Mg2CdZn3O6 (Pmmm)

This crystal was built from MgZnO2 (Pmmm; itself made from MgO by substitution) by replacing 33.3% of the Mg by Cd in an ordered pattern.

Structure relaxed by PBEsol in the program VASP. Also run on that structure: the hybrid PBE0@PBE (GPAW). Relaxed separately: the machine-learned potential MACE-MPA-0.

Computing times, on virtual CPUs of a shared server
Method | k-points | One run
PBEsol (VASP) | 11×8×4 | not given
mBJ (VASP) | 11×8×4 | not given
PBE0@PBE (GPAW) | 6×4×2 | 5.3 min on 8 CPUs
MACE-MPA-0 | n/a | under 1 s on 1 CPU
One run is the wall time to compute the 12-atom cell from scratch, at fixed geometry with those k-points, plus any analysis of its bands, orbitals and charges, which differs between methods.

Property | Method and value
Band gap (eV) | PBEsol gives 0.86, PBE0@PBE gives 3.26
Formation energy (eV/atom) | PBEsol gives −1.767, MACE-MPA-0 gives −1.808
Volume per atom (Å³) | PBEsol gives 10.27, MACE-MPA-0 gives 10.67
Bulk modulus (GPa) | MACE-MPA-0 gives 155
Harmonic-mean electron mass (m_e) | PBEsol gives 0.203

In PBEsol the gap is indirect; the valence edge is mainly O p; the conduction edge is mainly O s and Zn s.

At 0 K, MACE-MPA-0 finds no imaginary vibration in a supercell of 48 atoms.

The crystal is orthorhombic (Pmmm). Its primitive cell in JSON:
{"lattice_angstrom": [[3.0553, 0.0, 0.0], [0.0, 4.3819, 0.0], [0.0, 0.0, 9.2046]], "species": ["O", "O", "O", "O", "O", "O", "Cd", "Mg", "Mg", "Zn", "Zn", "Zn"], "fractional": [[0.0, 0.5, 0.0], [0.5, 0.0, 0.1872], [0.0, 0.5, 0.3341], [0.5, 0.0, 0.5], [0.0, 0.5, 0.6659], [0.5, 0.0, 0.8128], [0.0, 0.0, 0.0], [0.5, 0.5, 0.1767], [0.5, 0.5, 0.8233], [0.0, 0.0, 0.3406], [0.5, 0.5, 0.5], [0.0, 0.0, 0.6594]]}